Relaxed structures: Mg2ZnTe3

Films of Mg2ZnTe3 with (010) faces were cut to different thicknesses. Each has the bulk's composition, and bare surfaces. Indices refer to the conventional cell of the ordered crystal (Cc). On the cubic axes of the simpler crystal in which Mg and Zn aren't told apart, (010) is of the type {110}. The in-plane lattice was held at the bulk's, and all atoms relaxed.

Mg2ZnTe3 (Cc), relaxed in HSE06:
{"group": "Cc", "cell": {"a": 7.785, "b": 13.512, "c": 7.768, "beta": 109.28}, "sites": [["Mg", "4a", 0.4991, 0.2474, 0.9993], ["Mg", "4a", 0.4996, 0.416, 0.4997], ["Te", "4a", 0.1178, 0.4224, 0.3645], ["Te", "4a", 0.1202, 0.257, 0.8792], ["Te", "4a", 0.1351, 0.084, 0.38], ["Zn", "4a", 0.4986, 0.0806, 0.4984]]}

Mg2ZnTe3 (Cc), relaxed in r2SCAN:
{"group": "Cc", "cell": {"a": 7.773, "b": 13.497, "c": 7.754, "beta": 109.24}, "sites": [["Mg", "4a", 0.4991, 0.2471, 0.9993], ["Mg", "4a", 0.4997, 0.4159, 0.4998], ["Te", "4a", 0.1173, 0.4229, 0.3635], ["Te", "4a", 0.1198, 0.2577, 0.8797], ["Te", "4a", 0.1361, 0.0841, 0.3807], ["Zn", "4a", 0.4985, 0.0802, 0.4982]]}

The (010) surface of Mg2ZnTe3 (Cc), 6.7 Å film, relaxed in HSE06:
12
Lattice="7.7683 -0.0061 0 -2.5646 7.3501 0 0 0 17.6644" pbc="T T F"
Te 0.097 2.79 6.402
Te 2.613 6.341 6.404
Mg 7.596 0.126 7.009
Zn 2.371 3.845 7.044
Te 4.02 2.668 8.718
Mg -1.078 3.538 8.831
Mg 1.524 7.21 8.833
Te -1.146 6.346 8.947
Zn 7.538 0.167 10.62
Mg 2.43 3.804 10.655
Te 0.011 2.669 11.26
Te 2.699 6.462 11.262

The (010) surface of Mg2ZnTe3 (Cc), 6.7 Å film, relaxed in PBEsol:
12
Lattice="7.7032 0 0 -2.5373 7.3008 0 0 0 17.6644" pbc="T T F"
Te 0.102 2.787 6.389
Te 2.583 6.293 6.397
Mg 7.525 0.139 7.055
Zn 2.342 3.831 7.071
Te 3.998 2.647 8.682
Mg -1.046 3.501 8.829
Mg 1.537 7.152 8.836
Te -1.123 6.297 8.982
Zn 7.462 0.181 10.593
Mg 2.405 3.79 10.61
Te 0 2.643 11.268
Te 2.685 6.437 11.275

The (010) surface of Mg2ZnTe3 (Cc), 6.7 Å film, relaxed in r2SCAN:
12
Lattice="7.7534 -0.0037 0 -2.5574 7.3402 0 0 0 17.6644" pbc="T T F"
Te 0.105 2.79 6.4
Te 2.61 6.326 6.403
Mg 7.585 0.127 7.012
Zn 2.358 3.848 7.059
Te 4.012 2.667 8.705
Mg -1.074 3.533 8.831
Mg 1.524 7.201 8.833
Te -1.144 6.339 8.959
Zn 7.513 0.176 10.605
Mg 2.43 3.799 10.653
Te 0.012 2.657 11.262
Te 2.703 6.458 11.264

The (010) surface of Mg2ZnTe3 (Cc), 13.4 Å film, relaxed in HSE06:
24
Lattice="7.7683 -0.0061 0 -2.5646 7.3501 0 0 0 24.3808" pbc="T T F"
Te 0.065 2.818 6.328
Te 2.565 6.372 6.375
Mg 7.498 0.201 7.087
Zn 2.29 3.898 7.103
Mg -1.183 3.622 8.666
Mg 1.408 7.286 8.721
Te 3.936 2.734 8.767
Te -1.224 6.393 8.972
Te 0.062 2.632 11.004
Mg 2.678 3.621 11.112
Te 2.734 6.438 11.083
Zn -2.486 7.309 11.164
Zn 1.398 7.306 13.216
Mg -1.206 3.624 13.269
Te -1.15 6.442 13.298
Te 3.946 2.629 13.377
Te 2.66 6.39 15.409
Te 0.052 2.737 15.614
Mg 2.701 3.619 15.715
Mg -2.477 7.289 15.66
Mg 3.614 0.204 17.293
Zn 6.175 3.895 17.278
Te -1.319 6.376 18.006
Te 3.949 2.815 18.053

The (010) surface of Mg2ZnTe3 (Cc), 13.4 Å film, relaxed in PBEsol:
24
Lattice="7.7032 0 0 -2.5373 7.3008 0 0 0 24.3808" pbc="T T F"
Te 0.076 2.812 6.329
Te 2.536 6.323 6.385
Mg 7.419 0.22 7.154
Zn 2.26 3.885 7.154
Mg -1.159 3.595 8.671
Mg 1.408 7.232 8.738
Te 3.903 2.721 8.774
Te -1.209 6.348 9.031
Te 0.061 2.594 11.002
Mg 2.661 3.599 11.12
Te 2.732 6.409 11.095
Zn -2.456 7.258 11.189
Zn 1.395 7.258 13.192
Mg -1.191 3.599 13.26
Te -1.119 6.409 13.286
Te 3.913 2.594 13.379
Te 2.642 6.348 15.35
Te 0.051 2.721 15.607
Mg -2.444 7.232 15.643
Mg 2.693 3.595 15.71
Mg 3.568 0.22 17.226
Zn 6.111 3.885 17.227
Te -1.316 6.323 17.995
Te 3.927 2.812 18.052

The (010) surface of Mg2ZnTe3 (Cc), 13.4 Å film, relaxed in r2SCAN:
24
Lattice="7.7534 -0.0037 0 -2.5574 7.3402 0 0 0 24.3808" pbc="T T F"
Te 0.073 2.818 6.328
Te 2.56 6.358 6.379
Mg 7.487 0.201 7.089
Zn 2.277 3.901 7.117
Mg -1.178 3.616 8.669
Mg 1.408 7.277 8.729
Te 3.925 2.735 8.759
Te -1.222 6.385 8.986
Te 0.061 2.621 11.007
Mg 2.675 3.617 11.109
Te 2.737 6.436 11.092
Zn -2.478 7.3 11.169
Zn 1.399 7.298 13.212
Mg -1.202 3.619 13.271
Te -1.14 6.438 13.289
Te 3.938 2.619 13.374
Te 2.655 6.383 15.395
Te 0.048 2.737 15.622
Mg 2.698 3.614 15.712
Mg -2.469 7.279 15.652
Mg 3.61 0.203 17.291
Zn 6.154 3.899 17.264
Te -1.317 6.36 18.002
Te 3.95 2.816 18.053

The (010) surface of Mg2ZnTe3 (Cc), 20.1 Å film, relaxed in HSE06:
36
Lattice="7.7683 -0.0061 0 -2.5646 7.3501 0 0 0 31.0972" pbc="T T F"
Te 0.035 2.841 6.315
Te 2.535 6.393 6.361
Mg 7.473 0.219 7.053
Zn 2.266 3.916 7.076
Te 3.914 2.749 8.735
Mg -1.205 3.637 8.662
Mg 1.388 7.301 8.716
Te -1.248 6.411 8.934
Te 0.035 2.652 11.007
Mg 2.652 3.641 11.069
Te 2.71 6.456 11.084
Zn -2.511 7.327 11.117
Te -1.16 6.445 13.234
Zn 1.381 7.32 13.24
Te 3.934 2.64 13.319
Mg -1.227 3.638 13.296
Te 2.611 6.43 15.448
Mg -2.518 7.325 15.515
Te 0.009 2.758 15.649
Mg 2.648 3.646 15.582
Te -1.233 6.318 17.778
Mg 1.375 7.31 17.802
Te 4.007 2.767 17.864
Zn -1.221 3.648 17.858
Te 0.108 2.784 20.013
Zn 2.655 3.649 19.98
Mg -2.514 7.319 20.028
Te 2.637 6.324 20.09
Te 3.919 2.733 22.163
Mg -1.214 3.629 22.381
Te -1.253 6.427 22.362
Mg 1.397 7.309 22.435
Zn 7.433 0.238 24.021
Mg 2.307 3.897 24.044
Te -0.067 2.721 24.737
Te 2.636 6.513 24.783

The (010) surface of Mg2ZnTe3 (Cc), 20.1 Å film, relaxed in PBEsol:
36
Lattice="7.7032 0 0 -2.5373 7.3008 0 0 0 31.0972" pbc="T T F"
Te 0.042 2.838 6.336
Te 2.501 6.345 6.394
Mg 7.393 0.238 7.135
Zn 2.234 3.903 7.145
Mg -1.18 3.61 8.69
Te 3.881 2.735 8.756
Mg 1.39 7.246 8.76
Te -1.235 6.368 9.007
Te 0.033 2.615 11.029
Mg 2.635 3.62 11.09
Te 2.708 6.427 11.124
Zn -2.481 7.277 11.157
Te -1.128 6.411 13.236
Zn 1.377 7.274 13.241
Te 3.901 2.607 13.333
Mg -1.21 3.612 13.312
Te 2.584 6.396 15.425
Mg -2.489 7.275 15.51
Mg 2.631 3.625 15.587
Te 0.001 2.745 15.672
Te -1.22 6.258 17.765
Mg 1.373 7.263 17.786
Te 3.992 2.761 17.861
Zn -1.206 3.623 17.856
Zn 2.639 3.626 19.94
Te 0.125 2.776 19.973
Mg -2.485 7.27 20.007
Te 2.616 6.266 20.068
Te 3.885 2.717 22.091
Mg -1.193 3.595 22.338
Te -1.239 6.386 22.341
Mg 1.403 7.26 22.407
Zn 7.354 0.252 23.952
Mg 2.273 3.889 23.962
Te -0.082 2.694 24.703
Te 2.625 6.488 24.762

The (010) surface of Mg2ZnTe3 (Cc), 20.1 Å film, relaxed in r2SCAN:
36
Lattice="7.7534 -0.0037 0 -2.5574 7.3402 0 0 0 31.0972" pbc="T T F"
Te 0.043 2.84 6.318
Te 2.53 6.378 6.368
Mg 7.462 0.219 7.059
Zn 2.253 3.918 7.095
Te 3.903 2.75 8.731
Mg -1.199 3.631 8.668
Mg 1.388 7.292 8.727
Te -1.246 6.404 8.951
Te 0.034 2.641 11.014
Mg 2.649 3.636 11.072
Te 2.713 6.453 11.096
Zn -2.503 7.318 11.125
Te -1.149 6.442 13.228
Zn 1.381 7.312 13.237
Te 3.925 2.631 13.322
Mg -1.224 3.633 13.301
Te 2.603 6.425 15.438
Mg -2.511 7.315 15.511
Mg 2.644 3.643 15.586
Te 0.005 2.757 15.659
Te -1.231 6.303 17.775
Mg 1.374 7.301 17.796
Te 4.006 2.77 17.869
Zn -1.217 3.644 17.86
Te 0.115 2.785 20.001
Zn 2.652 3.646 19.972
Mg -2.507 7.308 20.026
Te 2.632 6.309 20.084
Te 3.91 2.732 22.146
Mg -1.21 3.624 22.37
Te -1.252 6.422 22.367
Mg 1.399 7.3 22.429
Zn 7.408 0.246 24.003
Mg 2.306 3.891 24.039
Te -0.068 2.709 24.729
Te 2.641 6.508 24.779
